Relaxed structures: SnPtS2Se2

In SnPtS2Se2, every Pt atom was replaced by Ti, Ge or Hf. Each began in the structure of SnPtS2Se2, and the atoms and the lattice relaxed within its symmetry.

SnGeS2Se2 (C2), unstable to distortion according to a learned potential, relaxed in PBEsol:
{"group": "C2", "cell": {"a": 7.456, "b": 8.895, "c": 4.891, "beta": 115.14}, "sites": [["Ge", "2b", 0, 0.8028, 0.5], ["S", "4c", 0.2267, 0.3027, 0.8948], ["Se", "4c", 0.2007, 0.6173, 0.3576], ["Sn", "2a", 0, 0.1073, 0]]}

SnHfS2Se2 (C2), unstable to distortion according to a learned potential, relaxed in PBEsol:
{"group": "C2", "cell": {"a": 7.313, "b": 7.313, "c": 7.098, "beta": 120.92}, "sites": [["Hf", "2b", 0, 0.8317, 0.5], ["S", "4c", 0.204, 0.8338, 0.9089], ["Se", "4c", 0.2138, 0.0822, 0.4278], ["Sn", "2a", 0, 0.0864, 0]]}

SnHfS2Se2 (C2), held on the lattice of SnPtS2Se2, relaxed in PBEsol:
{"group": "C2", "cell": {"a": 8.357, "b": 8.072, "c": 4.942, "beta": 121.54}, "sites": [["Hf", "2b", 0, 0.7584, 0.5], ["S", "4c", 0.2304, 0.8321, 0.044], ["Se", "4c", 0.2072, 0.5765, 0.3973], ["Sn", "2a", 0, 0.1744, 0]]}
